Tetragonal MgCu2VTe4 from first principles

MgCu2VTe4 was modelled from MgCu2SnTe4 (I-42m) by replacing Sn by V.

Structure relaxed by r2SCAN in a DFT program. Relaxed separately: the hybrid HSE06, PBEsol and the machine-learned potential PET-OMat-S.

Computing times, on virtual CPUs of a shared AMD EPYC server
Method | k-points | One run
r2SCAN | 8×8×8 | 2.6 min on 2 CPUs
PBEsol | 8×8×8 | 3.2 min on 1 CPU
r2SCAN+rVV10 | 8×8×8 | 91 s on 2 CPUs
HSE06 | 8×8×8 | 2.8 min on 16 CPUs
PET-OMat-S | n/a | under 1 s on 1 CPU
PBEsol+DMFT (w2dynamics) | 6×6×6 | not given
One run is the wall time to compute the 8-atom cell from scratch, at fixed geometry with those k-points, plus any analysis of its bands, orbitals and charges, which differs between methods. DMFT's k-points and times are for primitive cells, which can have fewer atoms, and one run covers its bands and all the iterations of its loop.

r2SCAN tends to overstate a metal's moments. HSE06 tends to make a metal's bands too wide and its moments too large, so a GGA is often nearer to measurement. The density of states is a broadened average over interpolated bands, and can be 20% or more from the value at the Fermi level itself. Bulk MgCu2VTe4 was computed with parallel spins. At its relaxed geometry under PBEsol, the lower of two antiparallel starts ends within 15 meV per magnetic atom, so the true order is left open. That test may not hold for r2SCAN, which finds much larger moments.

The crystal is tetragonal, I-42m (No. 121), with a = 6.134 Å, c = 12.055 Å. Its sites are Mg 2a (0, 0, 0); Cu 4d (0, 1/2, 1/4); V 2b (0, 0, 1/2); Te 8i (0.237, 0.237, 0.3669).

Formation energy (eV/atom): r2SCAN gives −0.362, HSE06 gives −0.441, PBEsol gives −0.172, PET-OMat-S gives −0.253
Spin moment per atom (μB): r2SCAN gives 0.13, HSE06 gives 0.13, PBEsol gives 0.12
Volume per atom (Å³): r2SCAN gives 28.35, HSE06 gives 28.89, PBEsol gives 27.33, PET-OMat-S gives 28.61
Bulk modulus (GPa): PET-OMat-S gives 47
Density of states at E_F (states/eV per atom): r2SCAN gives 0.51, HSE06 gives 0.29, PBEsol gives 0.43
Highest phonon at Γ (cm⁻¹): r2SCAN gives 272, PBEsol gives 285, PET-OMat-S gives 272

It has no band gap in r2SCAN. It has none in HSE06 either. Dynamical mean-field theory (PBEsol+DMFT in w2dynamics; U = 4.9 eV and J = 0.64 eV on V d; a static U of 2 eV on Te p) describes the paramagnet at 600 K. Such results depend on U and J, and some true Mott insulators stay metals. The paramagnet is a metal whose quasiparticles are damped, so its mass enhancement is rough. It has a mass enhancement of 2.8 and unscreened d moments of up to 1.7 μB.

At 0 K, r2SCAN finds no imaginary vibration at the zone centre.